Relaxed structures: NbVN

In NbVN, every V atom was replaced by Ti or Mo. Each began in the structure of NbVN, and the atoms and the lattice relaxed within its symmetry.

NbVN (P31m), relaxed in PBEsol (our DFT code):
{"group": "P31m", "cell": {"a": 5.073, "c": 4.729}, "sites": [["N", "1a", 0, 0, 0.0327], ["N", "2b", "1/3", "2/3", 0.4737], ["Nb", "3c", 0, 0.3339, 0.7545], ["V", "3c", 0, 0.6654, 0.2521]]}

NbVN (P31m), relaxed in optB88-vdW (VASP):
{"group": "P31m", "cell": {"a": 5.122, "c": 4.773}, "sites": [["N", "1a", 0, 0, 0.0329], ["N", "2b", "1/3", "2/3", 0.474], ["Nb", "3c", 0, 0.3341, 0.7555], ["V", "3c", 0, 0.6644, 0.2509]]}

NbVN (P31m), relaxed in r2SCAN+rVV10 (VASP):
{"group": "P31m", "cell": {"a": 5.097, "c": 4.754}, "sites": [["N", "1a", 0, 0, 0.0331], ["N", "2b", "1/3", "2/3", 0.4739], ["Nb", "3c", 0, 0.3343, 0.7559], ["V", "3c", 0, 0.664, 0.2505]]}

NbVN (P31m), relaxed in TM (VASP):
{"group": "P31m", "cell": {"a": 5.105, "c": 4.759}, "sites": [["N", "1a", 0, 0, 0.0306], ["N", "2b", "1/3", "2/3", 0.4757], ["Nb", "3c", 0, 0.334, 0.7549], ["V", "3c", 0, 0.6653, 0.2511]]}

NbTiN (P31m), relaxed in PBEsol (our DFT code):
{"group": "P31m", "cell": {"a": 5.2, "c": 4.818}, "sites": [["N", "1a", 0, 0, 0.0167], ["N", "2b", "1/3", "2/3", 0.4858], ["Nb", "3c", 0, 0.3345, 0.7521], ["Ti", "3c", 0, 0.6647, 0.2519]]}

NbTiN (P31m), relaxed in optB88-vdW (VASP):
{"group": "P31m", "cell": {"a": 5.25, "c": 4.856}, "sites": [["N", "1a", 0, 0, 0.0177], ["N", "2b", "1/3", "2/3", 0.4852], ["Nb", "3c", 0, 0.3346, 0.7531], ["Ti", "3c", 0, 0.6641, 0.2508]]}

NbTiN (P31m), relaxed in r2SCAN+rVV10 (VASP):
{"group": "P31m", "cell": {"a": 5.233, "c": 4.839}, "sites": [["N", "1a", 0, 0, 0.0172], ["N", "2b", "1/3", "2/3", 0.4855], ["Nb", "3c", 0, 0.3349, 0.7537], ["Ti", "3c", 0, 0.664, 0.2502]]}

NbTiN (P31m), relaxed in TM (VASP):
{"group": "P31m", "cell": {"a": 5.231, "c": 4.848}, "sites": [["N", "1a", 0, 0, 0.0163], ["N", "2b", "1/3", "2/3", 0.4864], ["Nb", "3c", 0, 0.3348, 0.7529], ["Ti", "3c", 0, 0.6644, 0.2507]]}

NbMoN (P31m), relaxed in PBEsol (our DFT code):
{"group": "P31m", "cell": {"a": 5.179, "c": 4.877}, "sites": [["Mo", "3c", 0, 0.6797, 0.2548], ["N", "1a", 0, 0, 0.0116], ["N", "2b", "1/3", "2/3", 0.4876], ["Nb", "3c", 0, 0.3296, 0.7496]]}

NbMoN (P31m), relaxed in optB88-vdW (VASP):
{"group": "P31m", "cell": {"a": 5.23, "c": 4.932}, "sites": [["Mo", "3c", 0, 0.6805, 0.2542], ["N", "1a", 0, 0, 0.0103], ["N", "2b", "1/3", "2/3", 0.4884], ["Nb", "3c", 0, 0.3294, 0.7501]]}

NbMoN (P31m), relaxed in r2SCAN+rVV10 (VASP):
{"group": "P31m", "cell": {"a": 5.198, "c": 4.921}, "sites": [["Mo", "3c", 0, 0.6811, 0.2543], ["N", "1a", 0, 0, 0.0113], ["N", "2b", "1/3", "2/3", 0.488], ["Nb", "3c", 0, 0.3289, 0.7499]]}

NbMoN (P31m), relaxed in TM (VASP):
{"group": "P31m", "cell": {"a": 5.201, "c": 4.916}, "sites": [["Mo", "3c", 0, 0.6803, 0.2542], ["N", "1a", 0, 0, 0.0101], ["N", "2b", "1/3", "2/3", 0.4887], ["Nb", "3c", 0, 0.3296, 0.75]]}

NbTiN (P31m), held on the lattice of NbVN, relaxed in r2SCAN (our DFT code):
{"group": "P31m", "cell": {"a": 5.102, "c": 4.763}, "sites": [["N", "1a", 0, 0, 0.0197], ["N", "2b", "1/3", "2/3", 0.4835], ["Nb", "3c", 0, 0.3352, 0.7548], ["Ti", "3c", 0, 0.6641, 0.2496]]}

NbTiN (P31m), held on the lattice of NbVN, relaxed in PBEsol (our DFT code):
{"group": "P31m", "cell": {"a": 5.073, "c": 4.729}, "sites": [["N", "1a", 0, 0, 0.0188], ["N", "2b", "1/3", "2/3", 0.4844], ["Nb", "3c", 0, 0.3349, 0.7537], ["Ti", "3c", 0, 0.6644, 0.2505]]}

NbTiN (P31m), held on the lattice of NbVN, relaxed in optB88-vdW (VASP):
{"group": "P31m", "cell": {"a": 5.122, "c": 4.773}, "sites": [["N", "1a", 0, 0, 0.0195], ["N", "2b", "1/3", "2/3", 0.484], ["Nb", "3c", 0, 0.3349, 0.7545], ["Ti", "3c", 0, 0.6639, 0.2496]]}

NbTiN (P31m), held on the lattice of NbVN, relaxed in r2SCAN+rVV10 (VASP):
{"group": "P31m", "cell": {"a": 5.097, "c": 4.754}, "sites": [["N", "1a", 0, 0, 0.0191], ["N", "2b", "1/3", "2/3", 0.4841], ["Nb", "3c", 0, 0.3352, 0.755], ["Ti", "3c", 0, 0.664, 0.2492]]}

NbTiN (P31m), held on the lattice of NbVN, relaxed in TM (VASP):
{"group": "P31m", "cell": {"a": 5.106, "c": 4.758}, "sites": [["N", "1a", 0, 0, 0.0174], ["N", "2b", "1/3", "2/3", 0.4855], ["Nb", "3c", 0, 0.3351, 0.7542], ["Ti", "3c", 0, 0.6644, 0.2497]]}
